Relaxed structures: NaYCoWO6

One point defect at a time was put into NaYCoWO6: Y-on-Na antisite; Y vacancy; Y-on-W antisite. The perfect cell has 40 atoms. Its lattice was held, and the atoms relaxed.

NaYCoWO6 (P21), spin-polarized, relaxed in r2SCAN:
{"group": "P2_1", "cell": {"a": 5.331, "b": 5.52, "c": 7.754, "beta": 90.3}, "sites": [["Co", "2a", 0.2498, 0.0405, 0.7503], ["Na", "2a", 0.2456, 0.4956, 0.0015], ["O", "2a", 0.0533, 0.7168, 0.7803], ["O", "2a", 0.075, 0.7376, 0.2141], ["O", "2a", 0.1431, 0, 0.4951], ["O", "2a", 0.3297, 0.0667, 0.0095], ["O", "2a", 0.4378, 0.3139, 0.3151], ["O", "2a", 0.4661, 0.3405, 0.6872], ["W", "2a", 0.2392, 0.0358, 0.2339], ["Y", "2a", 0.2657, 0.6007, 0.5007]]}

NaYCoWO6 (P21), spin-polarized, relaxed in PBEsol:
{"group": "P2_1", "cell": {"a": 5.302, "b": 5.492, "c": 7.673, "beta": 90.31}, "sites": [["Co", "2a", 0.247, 0.0398, 0.7534], ["Na", "2a", 0.2491, 0.4995, 0.0025], ["O", "2a", 0.0567, 0.72, 0.7788], ["O", "2a", 0.0702, 0.7349, 0.2192], ["O", "2a", 0.1463, 0.003, 0.4971], ["O", "2a", 0.3201, 0.0595, 0.0046], ["O", "2a", 0.4406, 0.3158, 0.3128], ["O", "2a", 0.4645, 0.3387, 0.6874], ["W", "2a", 0.2382, 0.036, 0.236], ["Y", "2a", 0.2659, 0.601, 0.5008]]}

A neutral Y-on-Na antisite in NaYCoWO6 (P21), 40-atom cell, spin-polarized, relaxed in PBEsol:
40
Lattice="-5.3015 5.4924 0.0022 -5.3015 -5.4924 0.0022 5.2633 0 7.6705" pbc="T T T"
Na -6.629 -2.794 0.003
Na -9.273 -0.029 0.027
O -3.507 -2.372 0.066
O -3.582 3.105 0.051
O -4.984 -4.202 1.615
O -5.531 -1.459 1.576
O -4.81 1.212 1.589
O -5.624 3.925 1.693
W -4.05 -2.623 1.847
W -4.022 2.983 1.82
Co -6.638 0.221 1.881
Co -1.326 0.211 1.899
O -2.483 -3.649 2.409
O -2.995 -0.996 2.382
O -2.447 1.896 2.42
O -2.996 4.495 2.446
O -4.593 -2.737 3.785
Y -1.428 -2.193 3.793
Y -3.904 0.553 3.791
O -4.597 2.703 3.779
Y -1.45 3.328 3.847
O -6.092 0.017 3.874
O -0.76 -0.008 3.902
Y 1.394 0.56 3.9
O -2.336 -3.726 5.241
O -2.85 -0.89 5.27
O 2.392 -0.853 5.337
O -2.35 1.765 5.26
W -1.265 -5.27 5.842
Co 1.27 -2.57 5.775
Co -4.018 -2.505 5.791
W -1.359 0.205 5.835
O 0.33 1.173 6.033
O -0.402 4.061 6.01
O -0.321 -1.389 6.14
O -5.038 1.224 6.057
Y 1.174 -0.164 7.644
O 3.363 0.348 7.604
O -1.742 0.373 7.629
Na -1.316 2.735 7.636

A neutral Y vacancy in NaYCoWO6 (P21), 40-atom cell, spin-polarized, relaxed in r2SCAN:
39
Lattice="-5.3314 5.5197 0.0017 -5.3314 -5.5197 0.0017 5.2938 0 7.7523" pbc="T T T"
O -3.706 -2.487 0.005
Na -6.712 2.791 0.022
O -3.612 3.05 0.068
Na -4.042 -0.073 0.16
O -5.111 -4.222 1.574
O -5.55 -1.515 1.72
O -4.976 1.337 1.797
W -4.013 3 1.825
O -5.583 3.983 1.775
W -4.117 -2.746 1.913
Co -6.677 0.218 1.923
Co -1.395 0.181 1.984
O -2.437 -3.543 2.234
O -2.906 -0.947 2.316
O -2.876 4.397 2.326
O -2.491 1.833 2.438
O -4.514 -2.659 3.774
Y -1.39 -2.181 3.864
O -6.181 0.026 3.942
O -0.985 0.068 3.923
Y -3.936 0.51 3.906
Y -1.462 3.321 3.882
O -4.487 2.779 3.96
O -2.886 -0.965 5.31
O -2.4 1.749 5.377
O -2.356 -3.659 5.455
O 2.582 -1 5.467
Co -4.125 -2.49 5.77
W -1.461 -5.205 5.862
Co 1.32 -2.559 5.883
W -1.203 0.236 5.877
O -0.376 -1.446 6.011
O -5.093 1.144 6.01
O -0.273 4.008 6.035
O 0.242 1.272 6.134
O -1.773 0.282 7.639
Na -1.334 -2.668 7.731
Na -4.057 -0.022 7.676
O 3.571 0.293 7.661

A neutral Y vacancy in NaYCoWO6 (P21), 40-atom cell, spin-polarized, relaxed in PBEsol (doubtful):
39
Lattice="-5.3015 5.4924 0.0022 -5.3015 -5.4924 0.0022 5.2633 0 7.6705" pbc="T T T"
Na -6.638 -2.606 0.002
O -1.628 0.256 0.031
O -3.694 -2.497 0.094
Na -3.975 -0.064 0.103
O -5.125 -4.191 1.704
O -0.282 -1.439 1.727
O -4.986 1.301 1.683
O -5.528 -1.494 1.813
W -4.052 2.977 1.806
W -4.066 -2.725 1.888
Co -6.647 0.22 1.919
Co -1.355 0.176 1.951
O -2.823 4.328 2.245
O -2.414 -3.608 2.259
O -2.865 -0.964 2.337
O -2.441 1.75 2.347
Y -1.472 -2.212 3.839
O -1.041 0.038 3.81
Y -3.92 0.453 3.82
O -4.504 2.732 3.762
O -4.399 -2.541 3.868
O -6.198 0.09 3.897
Y -1.381 3.301 3.862
O -2.9 -1.001 5.32
O -2.438 1.709 5.277
O -2.38 -3.671 5.513
O 2.561 -1.033 5.471
Co -4.005 -2.526 5.733
Co 1.288 -2.536 5.746
W -1.196 0.269 5.771
W -1.384 -5.24 5.866
O -0.316 -1.402 5.885
O -5.049 1.209 5.943
O -0.285 4.014 5.923
O 0.203 1.402 5.972
Na -4.018 0 7.62
O -1.691 0.268 7.556
Na -1.395 2.833 7.64
O 1.558 3.041 7.651

A neutral Y-on-W antisite in NaYCoWO6 (P21), 40-atom cell, spin-polarized, relaxed in r2SCAN:
40
Lattice="-5.3314 5.5197 0.0017 -5.3314 -5.5197 0.0017 5.2938 0 7.7523" pbc="T T T"
Na -4.018 0.021 0.015
O -3.629 3.111 0.083
O -5.091 -4.472 1.686
O -5.905 -1.41 1.682
O -4.909 1.268 1.741
Y -4.037 -2.532 1.752
W -4.058 2.967 1.832
O -5.684 3.833 1.766
Co -6.614 0.242 1.954
Co -1.318 0.231 1.962
O -2.49 1.901 2.425
O -3.104 4.488 2.448
O -2.344 -3.832 2.472
O -2.804 -0.846 2.468
Y -1.413 3.344 3.85
O -4.6 -2.751 3.917
Y -1.434 -2.224 3.902
O -6.072 0.009 3.95
Y -3.904 0.538 3.895
Y 1.382 0.586 3.885
O -4.549 2.762 3.935
O -0.763 -0.02 3.959
O 2.477 -0.859 5.245
O -2.37 -3.78 5.337
O -2.342 1.722 5.268
O -2.884 -0.88 5.371
Co -4.048 -2.537 5.822
Co 1.311 -2.495 5.802
W -1.307 -5.312 5.947
W -1.308 0.207 5.939
O -0.454 -1.472 6.072
O -5.09 1.213 6.077
O 0.256 1.179 6.1
O -0.436 4.088 6.117
O 1.837 -2.32 7.452
Na -1.411 -2.769 7.725
Na -4.052 -0.054 7.721
O -1.818 0.404 7.673
O 3.493 0.366 7.674
Na -1.293 2.73 7.701

A neutral Y-on-W antisite in NaYCoWO6 (P21), 40-atom cell, spin-polarized, relaxed in PBEsol:
40
Lattice="-5.3015 5.4924 0.0022 -5.3015 -5.4924 0.0022 5.2633 0 7.6705" pbc="T T T"
Na -9.308 -0.039 0.022
Na -3.934 0.041 0.008
O -1.673 0.314 0.019
O -3.615 3.077 0.032
O -5.082 -4.425 1.716
Y -4.026 -2.521 1.737
O -5.877 -1.43 1.714
O -4.902 1.251 1.705
O -5.666 3.821 1.735
W -4.037 2.941 1.81
Co -6.587 0.242 1.933
Co -1.293 0.184 1.967
O -2.791 -0.825 2.402
O -2.48 1.897 2.392
O -3.095 4.484 2.41
O -2.361 -3.801 2.475
Y -1.434 -2.221 3.849
O -0.782 -0.016 3.832
Y -3.888 0.541 3.835
Y 1.377 0.586 3.844
Y -1.416 3.35 3.806
O -4.541 -2.693 3.924
O -6.045 0.032 3.932
O -4.532 2.748 3.86
O 2.466 -0.847 5.205
O -2.333 1.715 5.192
O -2.361 -3.749 5.345
O -2.884 -0.885 5.299
Co 1.295 -2.491 5.723
Co -4.036 -2.523 5.758
W -1.285 -5.286 5.905
O -0.455 -1.47 5.948
W -1.321 0.205 5.864
O -5.027 1.205 6.005
O 0.264 1.166 5.99
O -0.425 4.035 6.04
O 1.802 -2.306 7.382
O -1.801 0.391 7.599
Na -1.315 2.723 7.629
Na -1.386 -2.757 7.659
